Relaxed structures: Zr2CSi

One point defect at a time was put into Zr2CSi: Si vacancy; Si interstitial. The perfect cell has 32 atoms. Its lattice was held, and the atoms relaxed.

A neutral Si vacancy in Zr2CSi (Pmc21), 32-atom cell, relaxed in PBEsol:
31
Lattice="0 5.0284 6.7202 0 -5.0284 6.7202 6.7821 -5.0284 0" pbc="T T T"
Zr 0.004 -0.742 1.15
Zr 5.064 -3.153 2.157
Si 5.095 -5.751 3.148
Si 1.696 -0.639 3.141
C 0.044 -1.871 3.624
C 3.347 -1.871 3.624
Zr 3.346 -4.37 4.476
Zr 6.771 -4.286 4.522
Zr 3.402 0.742 4.522
Zr 5.127 -6.949 5.53
Zr 1.696 -1.892 5.538
Zr 5.046 -1.92 5.53
Si 5.083 -4.384 6.485
Si 1.696 -4.33 6.524
Si 5.09 0.645 6.485
Si 1.696 0.751 6.517
C 0.002 -3.159 6.99
C 3.389 -3.159 6.99
C 0.01 1.917 6.959
C 3.381 1.917 6.959
Zr 3.387 -5.771 7.87
Zr 0.041 -0.718 7.946
Zr 3.35 -0.718 7.946
Zr 5.109 -3.153 8.877
Zr 1.696 1.961 8.887
Zr 1.696 -3.018 8.955
Si 5.079 -5.751 9.868
C 6.657 -6.947 10.353
C 3.516 -1.919 10.353
Zr 0.045 0.659 11.196
Zr 1.696 -1.841 12.072

A neutral Si interstitial in Zr2CSi (Pmc21), 32-atom cell, relaxed in PBEsol:
33
Lattice="0 5.0284 6.7202 0 -5.0284 6.7202 6.7821 -5.0284 0" pbc="T T T"
Zr 0.051 -0.794 1.074
Zr 5.113 -3.234 2.291
Si 5.194 -5.829 3.132
C 0.052 -1.937 3.14
Si 1.691 -0.801 3.133
C 3.558 -1.92 3.652
Zr 3.463 -4.401 4.421
Zr 3.422 0.627 4.421
Zr 0.051 0.446 4.679
Zr 5.224 -1.996 5.531
Zr 4.756 -6.983 5.584
Zr 2.129 -1.954 5.585
C 0.051 -1.789 5.755
Si 1.915 -4.48 6.482
Si 5.032 -4.391 6.535
Si 4.97 0.549 6.482
Si 1.853 0.638 6.535
C 0.052 1.69 6.953
C 3.552 -3.17 7.101
Si 0.051 -3.124 7.076
C 3.334 1.858 7.101
Zr 0.051 -0.691 7.838
Zr 3.459 -5.87 8.018
Zr 3.426 -0.841 8.018
Zr 5.153 -3.212 8.884
Zr 1.732 1.817 8.884
Zr 1.772 -3.234 9.011
Si 5.263 -5.783 9.925
Si 1.623 -0.755 9.925
C 0.051 -2.132 10.436
C 3.324 -1.92 10.373
Zr 0.051 0.918 11.311
Zr 1.661 -1.996 12.251
